Relaxed structures: MgHfCuZn

In MgHfCuZn, a fraction x of the Cu atoms was replaced by Ag. Every composition used one cell of 16 atoms with 4 of these sites, and the atoms and the lattice relaxed.

MgHfCuZn (F-43m), relaxed in PBEsol (Quantum ESPRESSO):
{"group": "F-43m", "cell": {"a": 6.352}, "sites": [["Cu", "4c", 0.25, 0.25, 0.25], ["Hf", "4b", 0, 0, 0.5], ["Mg", "4a", 0, 0, 0], ["Zn", "4d", 0.25, 0.25, 0.75]]}

Mg4Hf4Cu3AgZn4 (P-43m), relaxed in PBEsol (Quantum ESPRESSO):
{"group": "P-43m", "cell": {"a": 6.402}, "sites": [["Ag", "1b", 0.5, 0.5, 0.5], ["Cu", "3d", 0, 0, 0.5], ["Hf", "4e", 0.2437, 0.2437, 0.7563], ["Mg", "4e", 0.2485, 0.2485, 0.2485], ["Zn", "1a", 0, 0, 0], ["Zn", "3c", 0, 0.5, 0.5]]}

Mg2Hf2CuAgZn2 (P-4m2), relaxed in r2SCAN (VASP):
{"group": "P-4m2", "cell": {"a": 4.557, "c": 6.561}, "sites": [["Ag", "1c", 0.5, 0.5, 0.5], ["Cu", "1a", 0, 0, 0], ["Hf", "2g", 0, 0.5, 0.7651], ["Mg", "2g", 0, 0.5, 0.2468], ["Zn", "1b", 0.5, 0.5, 0], ["Zn", "1d", 0, 0, 0.5]]}

Mg2Hf2CuAgZn2 (P-4m2), relaxed in PBEsol (Quantum ESPRESSO):
{"group": "P-4m2", "cell": {"a": 4.541, "c": 6.507}, "sites": [["Ag", "1c", 0.5, 0.5, 0.5], ["Cu", "1a", 0, 0, 0], ["Hf", "2g", 0, 0.5, 0.7644], ["Mg", "2g", 0, 0.5, 0.2469], ["Zn", "1b", 0.5, 0.5, 0], ["Zn", "1d", 0, 0, 0.5]]}

Mg4Hf4CuAg3Zn4 (P-43m), relaxed in PBEsol (Quantum ESPRESSO):
{"group": "P-43m", "cell": {"a": 6.499}, "sites": [["Ag", "3d", 0, 0, 0.5], ["Cu", "1b", 0.5, 0.5, 0.5], ["Hf", "4e", 0.2582, 0.2582, 0.7418], ["Mg", "4e", 0.2511, 0.2511, 0.2511], ["Zn", "1a", 0, 0, 0], ["Zn", "3c", 0, 0.5, 0.5]]}

MgHfAgZn (F-43m), relaxed in PBEsol (Quantum ESPRESSO):
{"group": "F-43m", "cell": {"a": 6.548}, "sites": [["Ag", "4c", 0.25, 0.25, 0.25], ["Hf", "4b", 0, 0, 0.5], ["Mg", "4a", 0, 0, 0], ["Zn", "4d", 0.25, 0.25, 0.75]]}
